Relaxed structures: ZrWCB

One point defect at a time was put into ZrWCB: Zr vacancy; W-on-Zr antisite; W interstitial. The perfect cell has 28 atoms. Its lattice was held, and the atoms relaxed.

A neutral Zr vacancy in ZrWCB (R3m), 28-atom cell, relaxed in PBE (VASP):
{"group": "R3", "cell": {"a": 8.536, "c": 16.058}, "sites": [["B", "3a", 0, 0, 0.7564], ["B", "9b", 0.0463, 0.8093, 0.4233], ["B", "9b", 0.1565, 0.4429, 0.7561], ["C", "3a", 0, 0, 0.2452], ["C", "9b", 0.0457, 0.8095, 0.907], ["C", "9b", 0.1388, 0.4297, 0.2451], ["W", "3a", 0, 0, 0.5024], ["W", "9b", 0.0613, 0.8238, 0.1673], ["W", "9b", 0.1585, 0.4323, 0.5055], ["Zr", "9b", 0.0466, 0.8054, 0.6643], ["Zr", "9b", 0.1413, 0.4223, 0.9974]]}

A neutral W-on-Zr antisite in ZrWCB (R3m), 28-atom cell, relaxed in PBE (VASP):
{"group": "R3", "cell": {"a": 8.536, "c": 16.058}, "sites": [["B", "3a", 0, 0, 0.7562], ["B", "9b", 0.0481, 0.8097, 0.4235], ["B", "9b", 0.1466, 0.4338, 0.7547], ["C", "3a", 0, 0, 0.2446], ["C", "9b", 0.0451, 0.8172, 0.9121], ["C", "9b", 0.1424, 0.4279, 0.2433], ["W", "3a", 0, 0, 0.0107], ["W", "3a", 0, 0, 0.502], ["W", "9b", 0.0495, 0.8112, 0.1673], ["W", "9b", 0.139, 0.4312, 0.5008], ["Zr", "9b", 0.0496, 0.8084, 0.6635], ["Zr", "9b", 0.1425, 0.4274, 0.9971]]}

A neutral W interstitial in ZrWCB (R3m), 28-atom cell, relaxed in PBE (VASP):
{"group": "R3", "cell": {"a": 8.536, "c": 16.058}, "sites": [["B", "3a", 0, 0, 0.1936], ["B", "9b", 0.0658, 0.8284, 0.8535], ["B", "9b", 0.1488, 0.4291, 0.1941], ["C", "3a", 0, 0, 0.711], ["C", "9b", 0.0358, 0.805, 0.3467], ["C", "9b", 0.1461, 0.4319, 0.6815], ["W", "3a", 0, 0, 0.5922], ["W", "3a", 0, 0, 0.9373], ["W", "9b", 0.026, 0.6063, 0.2733], ["W", "9b", 0.1347, 0.4354, 0.9355], ["Zr", "3a", 0, 0, 0.4218], ["Zr", "9b", 0.0464, 0.8133, 0.1022], ["Zr", "9b", 0.1426, 0.4199, 0.4331]]}
